Relaxed structures: PtSiGe

In PtSiGe, every Pt atom was replaced by Ni, Pd or Ir. Each began in the structure of PtSiGe, and the atoms and the lattice relaxed within its symmetry.

PtSiGe (Pmn21), relaxed in LDA (VASP):
{"group": "Pmn2_1", "cell": {"a": 2.848, "b": 5.68, "c": 6.095}, "sites": [["Ge", "2a", 0, 0.5913, 0.6236], ["Pt", "2a", 0, 0.7642, 0.005], ["Si", "2a", 0, 0.9206, 0.3713]]}

PtSiGe (Pmn21), relaxed in OFR2 (VASP):
{"group": "Pmn2_1", "cell": {"a": 2.875, "b": 5.684, "c": 6.117}, "sites": [["Ge", "2a", 0, 0.5903, 0.6228], ["Pt", "2a", 0, 0.7644, 0.0047], ["Si", "2a", 0, 0.9203, 0.3725]]}

PtSiGe (Pmn21), relaxed in HSE12 (our DFT code):
{"group": "Pmn2_1", "cell": {"a": 2.852, "b": 5.702, "c": 6.104}, "sites": [["Ge", "2a", 0, 0.5909, 0.6222], ["Pt", "2a", 0, 0.7645, 0.005], ["Si", "2a", 0, 0.9208, 0.3728]]}

NiSiGe (Pmn21), relaxed in PBEsol (our DFT code):
{"group": "Pmn2_1", "cell": {"a": 2.694, "b": 5.606, "c": 5.632}, "sites": [["Ge", "2a", 0, 0.5769, 0.6191], ["Ni", "2a", 0, 0.7591, 0.0076], ["Si", "2a", 0, 0.9412, 0.3733]]}

NiSiGe (Pmn21), relaxed in LDA (VASP):
{"group": "Pmn2_1", "cell": {"a": 2.691, "b": 5.569, "c": 5.595}, "sites": [["Ge", "2a", 0, 0.5753, 0.6195], ["Ni", "2a", 0, 0.7593, 0.0073], ["Si", "2a", 0, 0.9421, 0.3732]]}

NiSiGe (Pmn21), relaxed in OFR2 (VASP):
{"group": "Pmn2_1", "cell": {"a": 2.705, "b": 5.592, "c": 5.664}, "sites": [["Ge", "2a", 0, 0.5754, 0.6189], ["Ni", "2a", 0, 0.76, 0.0062], ["Si", "2a", 0, 0.9387, 0.3748]]}

NiSiGe (Pmn21), relaxed in HSE06 (our DFT code):
{"group": "Pmn2_1", "cell": {"a": 2.747, "b": 5.643, "c": 5.527}, "sites": [["Ge", "2a", 0, 0.5734, 0.3882], ["Ni", "2a", 0, 0.7597, 0.9918], ["Si", "2a", 0, 0.9457, 0.6201]]}

PdSiGe (Pmn21), relaxed in PBEsol (our DFT code):
{"group": "Pmn2_1", "cell": {"a": 2.819, "b": 5.832, "c": 5.986}, "sites": [["Ge", "2a", 0, 0.5883, 0.6166], ["Pd", "2a", 0, 0.7611, 0.006], ["Si", "2a", 0, 0.9265, 0.3774]]}

PdSiGe (Pmn21), relaxed in LDA (VASP):
{"group": "Pmn2_1", "cell": {"a": 2.81, "b": 5.795, "c": 5.965}, "sites": [["Ge", "2a", 0, 0.5873, 0.6175], ["Pd", "2a", 0, 0.7611, 0.0056], ["Si", "2a", 0, 0.9262, 0.3768]]}

PdSiGe (Pmn21), relaxed in OFR2 (VASP):
{"group": "Pmn2_1", "cell": {"a": 2.831, "b": 5.813, "c": 6.012}, "sites": [["Ge", "2a", 0, 0.5876, 0.6168], ["Pd", "2a", 0, 0.7616, 0.0052], ["Si", "2a", 0, 0.9248, 0.378]]}

PdSiGe (Pmn21), relaxed in HSE06 (our DFT code):
{"group": "Pmn2_1", "cell": {"a": 2.825, "b": 5.846, "c": 5.996}, "sites": [["Ge", "2a", 0, 0.588, 0.6153], ["Pd", "2a", 0, 0.7618, 0.0058], ["Si", "2a", 0, 0.9265, 0.3788]]}

IrSiGe (Pmn21), relaxed in PBEsol (our DFT code):
{"group": "Pmn2_1", "cell": {"a": 2.835, "b": 5.801, "c": 5.886}, "sites": [["Ge", "2a", 0, 0.5837, 0.6127], ["Ir", "2a", 0, 0.7625, 0.0122], ["Si", "2a", 0, 0.9378, 0.375]]}

IrSiGe (Pmn21), relaxed in LDA (VASP):
{"group": "Pmn2_1", "cell": {"a": 2.832, "b": 5.781, "c": 5.876}, "sites": [["Ge", "2a", 0, "7/12", 0.6134], ["Ir", "2a", 0, 0.7624, 0.0116], ["Si", "2a", 0, 0.9371, 0.375]]}

IrSiGe (Pmn21), relaxed in OFR2 (VASP):
{"group": "Pmn2_1", "cell": {"a": 2.849, "b": 5.779, "c": 5.911}, "sites": [["Ge", "2a", 0, 0.5823, 0.6132], ["Ir", "2a", 0, 0.7629, 0.0108], ["Si", "2a", 0, 0.9354, 0.376]]}

IrSiGe (Pmn21), relaxed in HSE12 (our DFT code):
{"group": "Pmn2_1", "cell": {"a": 2.841, "b": 5.841, "c": 5.8}, "sites": [["Ge", "2a", 0, 0.5813, 0.3934], ["Ir", "2a", 0, 0.7623, 0.9871], ["Si", "2a", 0, 0.9402, 0.6195]]}

IrSiGe (Pmn21), relaxed in HSE06 (our DFT code):
{"group": "Pmn2_1", "cell": {"a": 2.845, "b": 5.845, "c": 5.819}, "sites": [["Ge", "2a", 0, 0.5816, 0.3925], ["Ir", "2a", 0, 0.7626, 0.9871], ["Si", "2a", 0, 0.9401, 0.6204]]}

NiSiGe (Pmn21), held on the lattice of PtSiGe, relaxed in r2SCAN (our DFT code):
{"group": "Pmn2_1", "cell": {"a": 2.888, "b": 5.699, "c": 6.134}, "sites": [["Ge", "2a", 0, 0.5714, 0.6157], ["Ni", "2a", 0, 0.7658, 0.0078], ["Si", "2a", 0, 0.941, 0.3765]]}

NiSiGe (Pmn21), held on the lattice of PtSiGe, relaxed in PBEsol (our DFT code):
{"group": "Pmn2_1", "cell": {"a": 2.851, "b": 5.703, "c": 6.115}, "sites": [["Ge", "2a", 0, 0.5731, 0.6222], ["Ni", "2a", 0, 0.7651, 0.0077], ["Si", "2a", 0, 0.9412, 0.3702]]}

NiSiGe (Pmn21), held on the lattice of PtSiGe, relaxed in LDA (VASP):
{"group": "Pmn2_1", "cell": {"a": 2.848, "b": 5.68, "c": 6.095}, "sites": [["Ge", "2a", 0, 0.5707, 0.622], ["Ni", "2a", 0, 0.7653, 0.0076], ["Si", "2a", 0, 0.9426, 0.3704]]}

NiSiGe (Pmn21), held on the lattice of PtSiGe, relaxed in OFR2 (VASP):
{"group": "Pmn2_1", "cell": {"a": 2.875, "b": 5.683, "c": 6.117}, "sites": [["Ge", "2a", 0, 0.5714, 0.6195], ["Ni", "2a", 0, 0.7652, 0.0067], ["Si", "2a", 0, 0.9401, 0.3739]]}

NiSiGe (Pmn21), held on the lattice of PtSiGe, relaxed in HSE06 (our DFT code):
{"group": "Pmn2_1", "cell": {"a": 2.861, "b": 5.708, "c": 6.112}, "sites": [["Ge", "2a", 0, 0.573, 0.6161], ["Ni", "2a", 0, 0.7651, 0.0071], ["Si", "2a", 0, 0.9415, 0.3768]]}
